Relaxed structures: W4MoN5

One point defect at a time was put into W4MoN5: N vacancy (site 3 of 3); Mo vacancy. The perfect cell has 40 atoms. Its lattice was held, and the atoms relaxed.

A neutral N vacancy (site 3 of 3) in W4MoN5 (P-6m2), 40-atom cell, relaxed in r2SCAN (VASP):
{"group": "P3m1", "cell": {"a": 5.716, "c": 14.467}, "sites": [["Mo", "1c", "2/3", "1/3", 0.4997], ["Mo", "3d", 0.1639, 0.3278, 0.4977], ["N", "1a", 0, 0, 0.003], ["N", "1a", 0, 0, 0.2053], ["N", "1a", 0, 0, 0.5952], ["N", "1a", 0, 0, 0.796], ["N", "3d", 0.0005, 0.5003, 0.7979], ["N", "3d", 0.0008, 0.5004, 0.0014], ["N", "3d", 0.0039, 0.502, 0.3978], ["N", "3d", 0.5017, 0.0033, 0.6018], ["N", "3d", 0.5018, 0.0036, 0.2019], ["W", "1c", "2/3", "1/3", 0.1019], ["W", "1c", "2/3", "1/3", 0.3029], ["W", "1c", "2/3", "1/3", 0.6991], ["W", "1c", "2/3", "1/3", 0.9007], ["W", "3d", 0.1642, 0.3284, 0.303], ["W", "3d", 0.166, 0.3321, 0.8994], ["W", "3d", 0.1667, 0.3335, 0.6976], ["W", "3d", 0.1674, 0.3348, 0.1013]]}

A neutral N vacancy (site 3 of 3) in W4MoN5 (P-6m2), 40-atom cell, relaxed in PBEsol (VASP):
{"group": "P3m1", "cell": {"a": 5.691, "c": 14.364}, "sites": [["Mo", "1c", "2/3", "1/3", 0.4998], ["Mo", "3d", 0.1652, 0.3303, 0.4983], ["N", "1a", 0, 0, 0.0024], ["N", "1a", 0, 0, 0.2058], ["N", "1a", 0, 0, 0.5944], ["N", "1a", 0, 0, 0.7963], ["N", "3d", 0.0004, 0.5002, 0.7978], ["N", "3d", 0.0006, 0.5003, 0.0013], ["N", "3d", 0.0037, 0.5019, 0.3986], ["N", "3d", 0.5015, 0.003, 0.6009], ["N", "3d", 0.5016, 0.0031, 0.2021], ["W", "1c", "2/3", "1/3", 0.1017], ["W", "1c", "2/3", "1/3", 0.3027], ["W", "1c", "2/3", "1/3", 0.6989], ["W", "1c", "2/3", "1/3", 0.9004], ["W", "3d", 0.1648, 0.3296, 0.3029], ["W", "3d", 0.1664, 0.3329, 0.8994], ["W", "3d", 0.1668, 0.3336, 0.6976], ["W", "3d", 0.1673, 0.3345, 0.1013]]}

A neutral Mo vacancy in W4MoN5 (P-6m2), 40-atom cell, relaxed in r2SCAN (VASP):
{"group": "P-6m2", "cell": {"a": 5.716, "c": 14.467}, "sites": [["Mo", "3k", 0.1659, 0.3319, 0.5], ["N", "1a", 0, 0, 0], ["N", "2g", 0, 0, 0.2056], ["N", "2g", 0, 0, 0.4036], ["N", "3j", 0.5004, 0.0008, 0], ["N", "6n", 0.0035, 0.5018, 0.3974], ["N", "6n", 0.5013, 0.0026, 0.2055], ["W", "2i", "2/3", "1/3", 0.1041], ["W", "2i", "2/3", "1/3", 0.3103], ["W", "6n", 0.1686, 0.3373, 0.3025], ["W", "6n", 0.1727, 0.3453, 0.1009]]}

A neutral Mo vacancy in W4MoN5 (P-6m2), 40-atom cell, relaxed in PBEsol (VASP):
{"group": "P-6m2", "cell": {"a": 5.691, "c": 14.364}, "sites": [["Mo", "3k", 0.1666, 0.3333, 0.5], ["N", "1a", 0, 0, 0], ["N", "2g", 0, 0, 0.2056], ["N", "2g", 0, 0, 0.4039], ["N", "3j", 0.0005, 0.5002, 0], ["N", "6n", 0.0026, 0.5013, 0.398], ["N", "6n", 0.5009, 0.0019, 0.2045], ["W", "2i", "2/3", "1/3", 0.1031], ["W", "2i", "2/3", "1/3", 0.3093], ["W", "6n", 0.1683, 0.3366, 0.3026], ["W", "6n", 0.1684, 0.3368, 0.1011]]}
